Crystal record: Ba2Sr2HfSnS8 (Pm)

This crystal was modelled from BaSrTiS4 (P21/m) by replacing Ti by Sn, then replacing 50% of the Sn by Hf in an ordered pattern.

HSE06: hybrid DFT (VASP), gave the structure
r2SCAN: meta-GGA DFT (VASP), relaxed for itself
MACE-MPA-0+D3(BJ): machine-learned potential, relaxed for itself

Computing times, on virtual CPUs of a shared Intel Xeon server
Method | k-points | One run
HSE06 (VASP) | 3×3×2 | not given
r2SCAN (VASP) | 4×4×3 | not given
GLLB-SC (GPAW) | 4×4×3 | 5.7 min on 2 CPUs
mTASK (VASP) | 4×4×3 | not given
HSE12s (VASP) | 2×2×2 | not given
MACE-MPA-0+D3(BJ) | n/a | under 1 s on 1 CPU
One run is the wall time to compute the 14-atom cell from scratch, at fixed geometry with those k-points, plus any analysis of its bands, orbitals and charges, which differs between methods. Semilocal runs correct the energies, forces and stresses of HSE06 (VASP) for a coarse k-mesh, and a single run's time leaves them out.

A machine-learned potential finds that this structure, once disturbed, distorts and gains at least 6 meV per atom. The formation energy's elemental references include the S8 molecule. The HSE06 k-mesh is coarse, which can put its gap about 0.05 eV off.

The crystal is monoclinic (Pm). Its primitive cell in extended XYZ format, in Å:
14
Lattice="7.0999 0 0.0703 0 7.0007 0 -2.7036 0 8.1636" pbc="T T T"
S 6.408 5.25 0.79
S -2.038 1.75 7.437
S 4.924 5.25 5.243
S -0.532 1.75 2.993
S 2.829 3.543 2.021
S 1.575 3.471 6.217
S 1.575 0.029 6.217
S 2.829 6.958 2.021
Hf 3.065 5.25 6.699
Sn 1.334 1.75 1.532
Sr -0.529 5.25 7.757
Sr 4.956 1.75 0.488
Ba 0.516 5.25 3.583
Ba 3.86 1.75 4.639

At 0 K, MACE-MPA-0+D3(BJ) finds it unstable, with imaginary vibration at the zone centre (down to 64i cm⁻¹).

Band gap (eV): HSE06 gives 3.49, r2SCAN gives 2.90
Formation energy (eV/atom): HSE06 gives −1.777, r2SCAN gives −1.899, MACE-MPA-0+D3(BJ) gives −1.755
Volume per atom (Å³): HSE06 gives 29.08, r2SCAN gives 28.99, MACE-MPA-0+D3(BJ) gives 28.00
Harmonic-mean electron mass (m_e): r2SCAN gives 0.822

In HSE06 the valence edge is mainly S p. GLLB-SC in the program GPAW disagrees on the band gap, giving 4.47 eV.